Relaxed structures: AgC2N3

The amount of Bi in AgC2N3 was varied, by putting it in place of one Ag atom in cells of 48 and 24 atoms. In each cell the atoms and the lattice relaxed.

AgC2N3 (Pnma), relaxed in r2SCAN+D3(BJ) (our DFT code):
{"group": "Pnma", "cell": {"a": 16.083, "b": 3.424, "c": 6.08}, "sites": [["Ag", "4c", 0.0828, 0.25, 0.1074], ["C", "4c", 0.0887, 0.75, 0.6142], ["C", "4c", 0.2239, 0.75, 0.4886], ["N", "4c", 0.0321, 0.75, 0.7342], ["N", "4c", 0.1444, 0.75, 0.4635], ["N", "4c", 0.2036, 0.25, 0.9813]]}

AgC2N3 (Pnma), relaxed in r2SCAN0 (VASP):
{"group": "Pnma", "cell": {"a": 16.169, "b": 3.607, "c": 6.044}, "sites": [["Ag", "4c", 0.0852, 0.25, 0.1098], ["C", "4c", 0.0874, 0.75, 0.6186], ["C", "4c", 0.2211, 0.75, 0.4924], ["N", "4c", 0.0322, 0.75, 0.7418], ["N", "4c", 0.1423, 0.75, 0.466], ["N", "4c", 0.2071, 0.25, 0.991]]}

Bi substituting for Ag in AgC2N3 (Pnma), 25% Bi, relaxed in r2SCAN (our DFT code) (doubtful):
24
Lattice="0 3.347 0 -0.0843 0 7.2228 15.8592 0 -0.2985" pbc="T T T"
N 5.506 0.837 -0.069
N 10.779 2.51 -0.02
Bi 0.799 0.837 0.661
C 6.285 0.837 0.954
N 14.672 0.837 1.596
N 7.103 0.837 1.782
C 13.879 0.837 2.452
Ag 8.757 0.837 2.988
N 2.723 2.51 3.23
C 11.844 0.837 3.524
N 13.127 0.837 3.487
N 10.69 0.837 3.701
C 3.909 2.51 3.723
C 1.622 2.51 3.893
N 5.037 2.51 4.012
N 0.538 2.51 4.326
Ag 6.844 2.51 4.942
Ag 14.95 2.51 5.587
N 8.563 2.51 6.009
N 12.98 2.51 6.322
C 9.611 2.51 6.518
C 11.874 2.51 6.681
N 2.985 0.837 6.905
C 4.139 0.837 7.111

Bi substituting for Ag in AgC2N3 (Pnma), 25% Bi, relaxed in PBEsol (our DFT code):
24
Lattice="0 3.3562 0 -0.318 0 7.6733 16.0035 0 -0.8284" pbc="T T T"
N 2.928 0.839 -0.086
C 4.101 0.839 0.042
N 5.379 0.839 0.019
Bi 0.732 0.839 0.909
C 6.236 0.839 0.971
N 14.779 0.839 1.373
N 7.11 0.839 1.753
C 13.956 0.839 2.214
Ag 8.782 0.839 2.854
N 13.158 0.839 3.212
C 11.879 0.839 3.256
N 10.717 0.839 3.434
N 2.467 2.517 3.589
C 3.717 2.517 3.888
N 4.884 2.517 4.003
C 1.453 2.517 4.384
Ag 6.775 2.517 4.656
N 0.432 2.517 4.964
N 8.529 2.517 5.597
Ag 15.056 2.517 5.705
C 9.587 2.517 6.106
N 13.026 2.517 6.125
C 11.882 2.517 6.378
N 10.664 2.517 6.791

Bi substituting for Ag in AgC2N3 (Pnma), 25% Bi, relaxed in r2SCAN+D3(BJ) (our DFT code):
24
Lattice="0 3.2956 0 0.0124 0 6.9355 15.8157 0 -0.0747" pbc="T T T"
N 10.535 2.472 0.276
Bi 0.898 0.824 0.624
C 6.382 0.824 0.869
N 7.232 0.824 1.663
N 14.774 0.824 1.827
C 13.97 0.824 2.669
Ag 8.875 0.824 2.882
N 2.707 2.472 3.104
C 3.92 2.472 3.52
N 10.752 0.824 3.737
C 11.914 0.824 3.651
N 13.201 0.824 3.696
N 5.069 2.472 3.711
C 1.626 2.472 3.797
N 0.547 2.472 4.243
Ag 6.882 2.472 4.646
Ag 14.842 2.472 5.686
N 8.56 2.472 5.787
C 9.541 2.472 6.412
N 3.16 0.824 6.53
N 12.902 2.472 6.524
C 4.311 0.824 6.756
N 5.592 0.824 6.802
C 11.769 2.472 6.791

Bi substituting for Ag in AgC2N3 (Pnma), 25% Bi, relaxed in r2SCAN0 (VASP):
24
Lattice="0 3.3437 0 -0.1271 0 7.2556 15.8171 0 -0.3942" pbc="T T T"
N 10.698 2.508 -0.15
N 5.502 0.836 -0.122
Bi 0.827 0.836 0.786
C 6.302 0.836 0.881
N 14.652 0.836 1.565
N 7.122 0.836 1.699
C 13.902 0.836 2.453
Ag 8.82 0.836 2.852
N 2.581 2.508 3.202
C 11.889 0.836 3.504
N 13.171 0.836 3.495
N 10.734 0.836 3.613
C 3.774 2.508 3.67
C 1.505 2.508 3.908
N 4.896 2.508 3.956
N 0.448 2.508 4.389
Ag 6.713 2.508 4.871
N 8.491 2.508 5.839
Ag 14.952 2.508 5.757
N 12.866 2.508 6.27
C 9.512 2.508 6.391
C 11.761 2.508 6.616
N 2.937 0.836 7.005
C 4.095 0.836 7.141
